Relaxed structures: Fe2NiPd

In Fe2NiPd, a fraction x of the Ni atoms was replaced by Co. Every composition used one cell of 12 atoms with 3 of these sites, and the atoms and the lattice relaxed.

Fe2NiPd (C2/m), spin-polarized, relaxed in PBEsol:
{"group": "C2/m", "cell": {"a": 5.108, "b": 7.313, "c": 2.582, "beta": 90.2}, "sites": [["Fe", "4e", 0.25, 0.25, 0], ["Ni", "2c", 0, 0, 0.5], ["Pd", "2d", 0, 0.5, 0.5]]}

Fe2NiPd (C2/m), spin-polarized, relaxed in r2SCAN:
{"group": "C2/m", "cell": {"a": 5.185, "b": 7.362, "c": 2.625, "beta": 90.15}, "sites": [["Fe", "4e", 0.25, 0.25, 0], ["Ni", "2c", 0, 0, 0.5], ["Pd", "2d", 0, 0.5, 0.5]]}

Fe6CoNi2Pd3 (C2/m), spin-polarized, relaxed in r2SCAN:
{"group": "C2/m", "cell": {"a": 7.486, "b": 7.192, "c": 5.885, "beta": 107.66}, "sites": [["Co", "2a", 0, 0, 0], ["Fe", "4e", 0.25, 0.25, 0], ["Fe", "8j", 0.0836, 0.247, 0.3309], ["Ni", "4i", 0.1611, 0.5, 0.6645], ["Pd", "2b", 0, 0.5, 0], ["Pd", "4i", 0.1694, 0, 0.663]]}

Fe6Co2NiPd3 (C2/m), spin-polarized, relaxed in r2SCAN (doubtful: it relaxed to a cell whose proportions differ from the given one's by over 8%):
{"group": "C2/m", "cell": {"a": 7.663, "b": 6.918, "c": 6.024, "beta": 107.69}, "sites": [["Co", "4i", 0.1716, 0.5, 0.6684], ["Fe", "4e", 0.25, 0.25, 0], ["Fe", "8j", 0.0833, 0.255, 0.3376], ["Ni", "2a", 0, 0, 0], ["Pd", "2b", 0, 0.5, 0], ["Pd", "4i", 0.1628, 0, 0.6711]]}

Fe2CoPd (C2/m), spin-polarized, relaxed in PBEsol:
{"group": "C2/m", "cell": {"a": 5.181, "b": 7.198, "c": 2.592, "beta": 90.21}, "sites": [["Co", "2c", 0, 0, 0.5], ["Fe", "4e", 0.25, 0.25, 0], ["Pd", "2d", 0, 0.5, 0.5]]}
